Relaxed structures: Zr2CoP

Films of Zr2CoP with (010) faces were cut to different thicknesses. Each has the bulk's composition, and bare surfaces. Indices refer to the conventional cell of the ordered crystal (P21/m). The in-plane lattice was held at the bulk's, and all atoms relaxed.

Zr2CoP (P21/m), relaxed in PBE (Quantum ESPRESSO):
{"group": "P2_1/m", "cell": {"a": 5.261, "b": 3.643, "c": 7.428, "beta": 110.27}, "sites": [["Co", "2e", 0.3534, 0.25, 0.7098], ["P", "2e", 0.141, 0.75, 0.7894], ["Zr", "2e", 0.2255, 0.75, 0.4366], ["Zr", "2e", 0.2938, 0.25, 0.0809]]}

The (010) surface of Zr2CoP (P21/m), 3.6 Å film, relaxed in PBE (Quantum ESPRESSO):
8
Lattice="7.4265 0.0049 0 -1.8275 4.9333 0 0 0 14.8219" pbc="T T F"
P 5.714 0.721 6.465
Zr 5.597 3.456 6.529
Zr 2.844 1.029 6.671
Co 1.031 3.021 6.724
Co 4.568 1.917 8.098
Zr 2.755 3.909 8.151
Zr 0.002 1.482 8.293
P -0.115 4.218 8.357

The (010) surface of Zr2CoP (P21/m), 5.5 Å film, relaxed in PBE (Quantum ESPRESSO):
12
Lattice="7.4265 0.0049 0 -1.8275 4.9333 0 0 0 16.6439" pbc="T T F"
P 5.59 0.761 6.458
Zr 2.832 1.015 6.621
Co 0.992 3.184 6.691
Zr 5.58 3.483 6.653
Zr 0.032 1.422 8.322
Co 4.573 1.786 8.322
Zr 2.805 3.855 8.322
P -0.06 4.298 8.322
Zr 2.832 1.015 10.022
Co 0.992 3.184 9.953
Zr 5.58 3.483 9.991
P 5.59 0.761 10.186

The (010) surface of Zr2CoP (P21/m), 7.3 Å film, relaxed in PBE (Quantum ESPRESSO):
16
Lattice="7.4265 0.0049 0 -1.8275 4.9333 0 0 0 18.4658" pbc="T T F"
P 5.669 0.723 6.431
Zr 2.888 0.948 6.633
Co 0.988 3.15 6.658
Zr 5.625 3.467 6.673
Co 4.61 1.744 8.22
Zr 0.067 1.428 8.346
Zr 2.8 3.818 8.297
P -0.01 4.255 8.393
P 5.609 0.683 10.073
Zr 5.532 3.511 10.12
Zr 2.799 1.12 10.169
Co 0.989 3.194 10.245
Zr -0.026 1.471 11.793
Co 4.611 1.788 11.808
Zr 2.711 3.99 11.833
P -0.07 4.215 12.035
